Relaxed structures: Ta2WMoO11

In Ta2WMoO11, one Ta atom in 4 (site 2 of 2) was replaced by Zr or Nb. All runs used one cell of 30 atoms, in which the atoms and the lattice relaxed.

Ta2WMoO11 (R3m), relaxed in r2SCAN+rVV10:
{"group": "R3m", "cell": {"a": 5.642, "c": 24.948}, "sites": [["Mo", "3a", 0, 0, 0.1157], ["O", "3a", 0, 0, 0.184], ["O", "3a", 0, 0, 0.8152], ["O", "9b", 0.0002, 0.5001, 0.0001], ["O", "9b", 0.0115, 0.5057, 0.242], ["O", "9b", 0.1717, 0.3434, 0.0914], ["Ta", "3a", 0, 0, 0.3732], ["Ta", "3a", 0, 0, 0.6273], ["W", "3a", 0, 0, 0.8843]]}

Ta2WMoO11 (R3m), relaxed in rVV10:
{"group": "R3m", "cell": {"a": 5.711, "c": 25.206}, "sites": [["Mo", "3a", 0, 0, 0.1159], ["O", "3a", 0, 0, 0.1843], ["O", "3a", 0, 0, 0.8148], ["O", "9b", 0.0002, 0.5001, 0.0001], ["O", "9b", 0.0116, 0.5058, 0.2418], ["O", "9b", 0.1716, 0.3432, 0.0915], ["Ta", "3a", 0, 0, 0.3733], ["Ta", "3a", 0, 0, 0.6272], ["W", "3a", 0, 0, 0.8841]]}

Zr substituting for Ta (site 2 of 2) in Ta2WMoO11 (R3m), 1 in 4, spin-polarized, relaxed in r2SCAN+rVV10:
30
Lattice="2.8412 4.9212 0 -2.8412 4.9212 0 0 3.2808 16.7793" pbc="T T T"
Zr 0 3.281 1.099
O 0 1.655 2.39
O -1.408 4.094 2.39
O 1.408 4.094 2.39
Mo 0 9.842 3.033
O 0 6.562 3.832
O 0 9.842 4.744
W 0 6.562 5.552
O 0 4.87 6.15
O -1.465 7.407 6.15
O 1.465 7.407 6.15
Ta 0 3.281 7.428
O -1.42 9.022 8.406
O 1.42 9.022 8.406
O 0 11.482 8.406
Ta 0 9.842 9.383
O -1.46 5.719 10.661
O 1.46 5.719 10.661
O 0 8.247 10.661
Mo 0 6.562 11.254
O 0 3.281 12.059
O 0 6.562 12.956
W 0 3.281 13.782
O -1.38 9.046 14.386
O 1.38 9.046 14.386
O 0 11.435 14.386
Ta 0 9.842 15.687
O 0 8.241 16.691
O -1.387 10.643 16.691
O 1.387 10.643 16.691

Zr substituting for Ta (site 2 of 2) in Ta2WMoO11 (R3m), 1 in 4, spin-polarized, relaxed in rVV10:
30
Lattice="2.8762 4.9817 0 -2.8762 4.9817 0 0 3.3212 16.927" pbc="T T T"
Zr 0 3.321 1.098
O 0 1.676 2.411
O -1.425 4.144 2.411
O 1.425 4.144 2.411
Mo 0 9.963 3.055
O 0 6.642 3.847
O 0 9.963 4.79
W 0 6.642 5.59
O 0 4.929 6.196
O -1.484 7.499 6.196
O 1.484 7.499 6.196
Ta 0 3.321 7.487
O -1.438 9.133 8.479
O 1.438 9.133 8.479
O 0 11.624 8.479
Ta 0 9.963 9.47
O -1.477 5.79 10.759
O 1.477 5.79 10.759
O 0 8.348 10.759
Mo 0 6.642 11.36
O 0 3.321 12.158
O 0 6.642 13.083
W 0 3.321 13.906
O -1.396 9.158 14.515
O 1.396 9.158 14.515
O 0 11.575 14.515
Ta 0 9.963 15.841
O 0 8.34 16.845
O -1.406 10.775 16.845
O 1.406 10.775 16.845

Nb substituting for Ta (site 2 of 2) in Ta2WMoO11 (R3m), 1 in 4, relaxed in r2SCAN+rVV10:
30
Lattice="2.8216 4.8872 0 -2.8216 4.8872 0 0 3.2581 16.6297" pbc="T T T"
O -1.409 2.445 -0.001
O 1.409 2.445 -0.001
O 0 4.885 -0.001
Nb 0 3.258 0.99
O 0 1.676 2.281
O -1.37 4.049 2.281
O 1.37 4.049 2.281
Mo 0 9.774 2.891
O 0 6.516 3.707
O 0 9.774 4.596
W 0 6.516 5.428
O 0 4.831 6.037
O -1.459 7.359 6.037
O 1.459 7.359 6.037
Ta 0 3.258 7.33
O -1.41 8.96 8.317
O 1.41 8.96 8.317
O 0 11.403 8.317
Ta 0 9.774 9.307
O -1.453 5.677 10.595
O 1.453 5.677 10.595
O 0 8.194 10.595
Mo 0 6.516 11.201
O 0 3.258 12.021
O 0 6.516 12.905
W 0 3.258 13.741
O -1.362 8.988 14.35
O 1.362 8.988 14.35
O 0 11.347 14.35
Ta 0 9.774 15.643

Nb substituting for Ta (site 2 of 2) in Ta2WMoO11 (R3m), 1 in 4, relaxed in rVV10:
30
Lattice="2.8557 4.9462 0 -2.8557 4.9462 0 0 3.2975 16.8015" pbc="T T T"
O -1.425 2.475 0.001
O 1.425 2.475 0.001
O 0 4.943 0.001
Nb 0 3.298 1.003
O 0 1.696 2.306
O -1.387 4.098 2.306
O 1.387 4.098 2.306
Mo 0 9.892 2.922
O 0 6.595 3.734
O 0 9.892 4.649
W 0 6.595 5.479
O 0 4.889 6.096
O -1.477 7.448 6.096
O 1.477 7.448 6.096
Ta 0 3.298 7.403
O -1.427 9.068 8.403
O 1.427 9.068 8.403
O 0 11.541 8.403
Ta 0 9.892 9.405
O -1.47 5.746 10.708
O 1.47 5.746 10.708
O 0 8.292 10.708
Mo 0 6.595 11.321
O 0 3.297 12.136
O 0 6.595 13.047
W 0 3.298 13.881
O -1.378 9.097 14.496
O 1.378 9.097 14.496
O 0 11.483 14.496
Ta 0 9.892 15.805
